Relaxed structures: Al6As5Sb

One point defect at a time was put into Al6As5Sb: Al vacancy (site 4 of 4); As vacancy (site 3 of 3); Sb-on-As antisite (site 3 of 3). The perfect cell has 48 atoms. Its lattice was held, and the atoms relaxed.

Al6As5Sb (R3), relaxed in r2SCAN (our DFT code):
{"group": "R3", "cell": {"a": 7.034, "c": 20.072}, "sites": [["Al", "3a", 0, 0, 0.002], ["Al", "3a", 0, 0, 0.3385], ["Al", "3a", 0, 0, 0.664], ["Al", "9b", 0.0197, 0.683, 0.4979], ["As", "3a", 0, 0, 0.5401], ["As", "3a", 0, 0, 0.8775], ["As", "9b", 0.0046, 0.6669, 0.3748], ["Sb", "3a", 0, 0, 0.2078]]}

Al6As5Sb (R3), relaxed in r2SCAN-L (VASP):
{"group": "R3", "cell": {"a": 7.028, "c": 20.053}, "sites": [["Al", "3a", 0, 0, 0.0027], ["Al", "3a", 0, 0, 0.3374], ["Al", "3a", 0, 0, 0.6645], ["Al", "9b", 0.0208, 0.6843, 0.4979], ["As", "3a", 0, 0, 0.5405], ["As", "3a", 0, 0, 0.8778], ["As", "9b", 0.0049, 0.6679, 0.3748], ["Sb", "3a", 0, 0, 0.207]]}

A neutral Al vacancy (site 4 of 4) in Al6As5Sb (R3), 48-atom cell, relaxed in r2SCAN (our DFT code):
{"group": "R3", "cell": {"a": 14.068, "c": 20.072}, "sites": [["Al", "3a", 0, 0, 0.3369], ["Al", "3a", 0, 0, 0.6636], ["Al", "9b", 0.0002, 0.5001, 0.0021], ["Al", "9b", 0.0009, 0.6754, 0.1646], ["Al", "9b", 0.0011, 0.179, 0.1617], ["Al", "9b", 0.0034, 0.5015, 0.6644], ["Al", "9b", 0.0084, 0.1589, 0.8316], ["Al", "9b", 0.1673, 0.3364, 0.6727], ["Al", "9b", 0.169, 0.0099, 0.4975], ["As", "3a", 0, 0, 0.5397], ["As", "3a", 0, 0, 0.8862], ["As", "9b", 0.0006, 0.5009, 0.8775], ["As", "9b", 0.0015, 0.5006, 0.5402], ["As", "9b", 0.002, 0.6686, 0.0414], ["As", "9b", 0.002, 0.1663, 0.0411], ["As", "9b", 0.1646, 0.0001, 0.7082], ["As", "9b", 0.1669, 0.4973, 0.0412], ["Sb", "3a", 0, 0, 0.2061], ["Sb", "9b", 0.1663, 0.3344, 0.5414]]}

A neutral Al vacancy (site 4 of 4) in Al6As5Sb (R3), 48-atom cell, relaxed in PBEsol (VASP):
{"group": "R3", "cell": {"a": 14.07, "c": 20.058}, "sites": [["Al", "3a", 0, 0, 0.3375], ["Al", "3a", 0, 0, 0.6631], ["Al", "9b", 0.0001, 0.5002, 0.0025], ["Al", "9b", 0.0006, 0.6754, 0.1645], ["Al", "9b", 0.0012, 0.1785, 0.1597], ["Al", "9b", 0.0054, 0.5012, 0.6645], ["Al", "9b", 0.0082, 0.1567, 0.8322], ["Al", "9b", 0.1674, 0.3383, 0.674], ["Al", "9b", 0.1698, 0.0106, 0.4976], ["As", "3a", 0, 0, 0.5393], ["As", "3a", 0, 0, 0.8923], ["As", "9b", 0.0002, 0.6643, 0.7078], ["As", "9b", 0.0003, 0.1646, 0.7085], ["As", "9b", 0.0017, 0.4999, 0.5398], ["As", "9b", 0.0017, 0.5015, 0.8776], ["As", "9b", 0.0019, 0.157, 0.0385], ["As", "9b", 0.1665, 0.4964, 0.0411], ["Sb", "3a", 0, 0, 0.2062], ["Sb", "9b", 0.1664, 0.3348, 0.542]]}

A neutral Al vacancy (site 4 of 4) in Al6As5Sb (R3), 48-atom cell, relaxed in r2SCAN-L (VASP):
{"group": "R3", "cell": {"a": 14.056, "c": 20.053}, "sites": [["Al", "3a", 0, 0, 0.3359], ["Al", "3a", 0, 0, 0.6639], ["Al", "9b", 0.0013, 0.6756, 0.1643], ["Al", "9b", 0.0017, 0.5005, 0.6645], ["Al", "9b", 0.0023, 0.1799, 0.1615], ["Al", "9b", 0.0099, 0.1593, 0.832], ["Al", "9b", 0.1671, 0.8329, 0.336], ["Al", "9b", 0.1675, 0.3374, 0.6727], ["Al", "9b", 0.1687, 0.0092, 0.4973], ["As", "3a", 0, 0, 0.5398], ["As", "3a", 0, 0, 0.8872], ["As", "9b", 0.0003, 0.6648, 0.708], ["As", "9b", 0.0004, 0.5003, 0.5402], ["As", "9b", 0.0009, 0.1649, 0.7085], ["As", "9b", 0.0032, 0.1664, 0.0407], ["As", "9b", 0.1662, 0.8326, 0.2111], ["As", "9b", 0.1669, 0.4982, 0.0411], ["Sb", "3a", 0, 0, 0.2053], ["Sb", "9b", 0.1666, 0.3354, 0.5413]]}

A neutral As vacancy (site 3 of 3) in Al6As5Sb (R3), 48-atom cell, spin-polarized, relaxed in r2SCAN (our DFT code):
{"group": "R3", "cell": {"a": 14.068, "c": 20.072}, "sites": [["Al", "3a", 0, 0, 0.0542], ["Al", "3a", 0, 0, 0.3378], ["Al", "3a", 0, 0, 0.6568], ["Al", "9b", 0.0015, 0.5028, 0.3366], ["Al", "9b", 0.0021, 0.5032, 0.6629], ["Al", "9b", 0.0074, 0.6668, 0.8318], ["Al", "9b", 0.0075, 0.1311, 0.8279], ["Al", "9b", 0.1498, 0.4795, 0.8343], ["Al", "9b", 0.1678, 0.3361, 0.3343], ["Al", "9b", 0.1689, 0.4968, 0.1622], ["As", "3a", 0, 0, 0.534], ["As", "9b", 0.0005, 0.1733, 0.0446], ["As", "9b", 0.0014, 0.1622, 0.7055], ["As", "9b", 0.002, 0.6679, 0.0417], ["As", "9b", 0.0156, 0.5073, 0.5397], ["As", "9b", 0.1654, 0.4964, 0.0385], ["As", "9b", 0.167, 0.8314, 0.2101], ["Sb", "3a", 0, 0, 0.2037], ["Sb", "9b", 0.1702, 0.3464, 0.5391]]}

A neutral As vacancy (site 3 of 3) in Al6As5Sb (R3), 48-atom cell, spin-polarized, relaxed in PBEsol (VASP):
{"group": "R3", "cell": {"a": 14.07, "c": 20.058}, "sites": [["Al", "3a", 0, 0, 0.0569], ["Al", "3a", 0, 0, 0.3381], ["Al", "3a", 0, 0, 0.6558], ["Al", "9b", 0.0001, 0.6744, 0.1652], ["Al", "9b", 0.0015, 0.5028, 0.3368], ["Al", "9b", 0.003, 0.5032, 0.6627], ["Al", "9b", 0.0074, 0.1294, 0.8279], ["Al", "9b", 0.149, 0.4783, 0.8345], ["Al", "9b", 0.1679, 0.3365, 0.335], ["Al", "9b", 0.1683, 0.4962, 0.1616], ["As", "3a", 0, 0, 0.5328], ["As", "9b", 0.0003, 0.1736, 0.0447], ["As", "9b", 0.0016, 0.1616, 0.7057], ["As", "9b", 0.0024, 0.6682, 0.0417], ["As", "9b", 0.0184, 0.5085, 0.5393], ["As", "9b", 0.1648, 0.4955, 0.0378], ["As", "9b", 0.1674, 0.8312, 0.2107], ["Sb", "3a", 0, 0, 0.2038], ["Sb", "9b", 0.1706, 0.3476, 0.5387]]}

A neutral Sb-on-As antisite (site 3 of 3) in Al6As5Sb (R3), 48-atom cell, relaxed in r2SCAN (our DFT code):
{"group": "R3", "cell": {"a": 14.068, "c": 20.072}, "sites": [["Al", "3a", 0, 0, 0.0096], ["Al", "3a", 0, 0, 0.3387], ["Al", "3a", 0, 0, 0.6646], ["Al", "9b", 0.0007, 0.5006, 0.0015], ["Al", "9b", 0.001, 0.6764, 0.1641], ["Al", "9b", 0.0034, 0.177, 0.1657], ["Al", "9b", 0.0093, 0.1747, 0.8283], ["Al", "9b", 0.1666, 0.8332, 0.9978], ["Al", "9b", 0.1671, 0.3346, 0.6709], ["Al", "9b", 0.1677, 0.0107, 0.498], ["As", "3a", 0, 0, 0.5407], ["As", "9b", 0.0003, 0.1662, 0.7061], ["As", "9b", 0.0005, 0.665, 0.7078], ["As", "9b", 0.0025, 0.1705, 0.0433], ["As", "9b", 0.166, 0.832, 0.2108], ["As", "9b", 0.167, 0.498, 0.0417], ["As", "9b", 0.1683, 0.3367, 0.8741], ["Sb", "3a", 0, 0, 0.2083], ["Sb", "3a", 0, 0, 0.8782], ["Sb", "9b", 0.0021, 0.5012, 0.2071]]}

A neutral Sb-on-As antisite (site 3 of 3) in Al6As5Sb (R3), 48-atom cell, relaxed in PBEsol (VASP):
{"group": "R3", "cell": {"a": 14.07, "c": 20.058}, "sites": [["Al", "3a", 0, 0, 0.0105], ["Al", "3a", 0, 0, 0.3387], ["Al", "3a", 0, 0, 0.6643], ["Al", "9b", 0, 0.5001, 0.6642], ["Al", "9b", 0.0008, 0.5006, 0.0021], ["Al", "9b", 0.0012, 0.6768, 0.164], ["Al", "9b", 0.0039, 0.1776, 0.1658], ["Al", "9b", 0.0096, 0.1746, 0.8282], ["Al", "9b", 0.1673, 0.3347, 0.6708], ["Al", "9b", 0.1679, 0.0111, 0.498], ["As", "3a", 0, 0, 0.5405], ["As", "9b", 0.0005, 0.166, 0.7059], ["As", "9b", 0.0005, 0.6649, 0.7077], ["As", "9b", 0.0027, 0.1708, 0.0433], ["As", "9b", 0.166, 0.8318, 0.2114], ["As", "9b", 0.167, 0.4978, 0.0416], ["As", "9b", 0.1684, 0.8315, 0.8739], ["Sb", "3a", 0, 0, 0.208], ["Sb", "3a", 0, 0, 0.8789], ["Sb", "9b", 0.002, 0.5012, 0.2068]]}

A neutral Sb-on-As antisite (site 3 of 3) in Al6As5Sb (R3), 48-atom cell, relaxed in r2SCAN-L (VASP):
{"group": "R3", "cell": {"a": 14.056, "c": 20.053}, "sites": [["Al", "3a", 0, 0, 0.0097], ["Al", "3a", 0, 0, 0.3378], ["Al", "3a", 0, 0, 0.6649], ["Al", "9b", 0.0001, 0.5, 0.6647], ["Al", "9b", 0.0007, 0.677, 0.1643], ["Al", "9b", 0.0012, 0.5013, 0.0018], ["Al", "9b", 0.0023, 0.1769, 0.1655], ["Al", "9b", 0.0075, 0.1737, 0.8284], ["Al", "9b", 0.1668, 0.3341, 0.6703], ["Al", "9b", 0.1677, 0.0117, 0.4982], ["As", "3a", 0, 0, 0.5411], ["As", "9b", 0.0002, 0.5009, 0.8776], ["As", "9b", 0.001, 0.6652, 0.708], ["As", "9b", 0.002, 0.1704, 0.0431], ["As", "9b", 0.1662, 0.0001, 0.7062], ["As", "9b", 0.1673, 0.3355, 0.8743], ["As", "9b", 0.1675, 0.4982, 0.0418], ["Sb", "3a", 0, 0, 0.2076], ["Sb", "3a", 0, 0, 0.8784], ["Sb", "9b", 0.0035, 0.5024, 0.2068]]}
